Crystal record: Li3AgLu4Te8 (P-3m1)

This crystal was derived from LiLuTe2 (P-3m1) by replacing 25% of the Li by Ag in an ordered pattern.

The geometry is from HSE06 (VASP, 520 eV cutoff) under symmetry constraints. Values from r2SCAN (VASP) and the machine-learned potential PET-MAD-S 1.6 follow a separate relaxation.

Computing times, on virtual CPUs of a shared AMD EPYC server
Method | k-points | One run
HSE06 (VASP) | 2×2×2 | 7.7 min on 16 CPUs
r2SCAN (VASP) | 4×3×3 | 3.8 min on 8 CPUs
SCAN+rVV10 (VASP) | 4×3×3 | 3.1 min on 16 CPUs
PBEsol0 (VASP) | 2×2×2 | 5.6 min on 16 CPUs
PET-MAD-S 1.6 | n/a | under 1 s on 1 CPU
One run is the wall time to compute the 16-atom cell from scratch, at fixed geometry with those k-points, plus any analysis of its bands, orbitals and charges, which differs between methods. Semilocal runs correct the energies, forces and stresses of HSE06 (VASP) for a coarse k-mesh, and a single run's time leaves them out.

Spin-orbit coupling is left out of the properties listed below, though the crystal holds Te. The HSE06 k-mesh is coarse, which can put its gap about 0.1 eV off.

The crystal is trigonal (P-3m1). Its primitive cell in POSCAR format:
Li3AgLu4Te8
1.0
0 0 7.0791
8.5177 0 0
-4.2589 7.3766 0
Ag Li Te Lu
1 3 8 4
Direct
0 0 0
0 0 0.5
0 0.5 0
0 0.5 0.5
0.2492 0.1679 0.3358
0.2492 0.1679 0.8321
0.2473 0.6667 0.3333
0.2492 0.6642 0.8321
0.7508 0.3358 0.1679
0.7527 0.3333 0.6667
0.7508 0.8321 0.1679
0.7508 0.8321 0.6642
0.5 0 0
0.5 0 0.5
0.5 0.5 0
0.5 0.5 0.5

Band gap (eV): HSE06 gives 1.57, r2SCAN gives 1.22
Formation energy (eV/atom): HSE06 gives −1.357, r2SCAN gives −1.356, PET-MAD-S 1.6 gives −1.353
Volume per atom (Å³): HSE06 gives 27.80, r2SCAN gives 27.82, PET-MAD-S 1.6 gives 27.55
Bulk modulus (GPa): PET-MAD-S 1.6 gives 40

In HSE06 the gap is direct in this ordered cell; the valence edge is mainly Te p; the conduction edge is mainly Lu d. PBEsol in the program GPAW disagrees on the band gap, giving 0.62 eV. The hybrid PBEsol0 in the program VASP disagrees on the band gap, giving 2.16 eV.

At 0 K, PET-MAD-S 1.6 finds no imaginary vibration at the zone centre.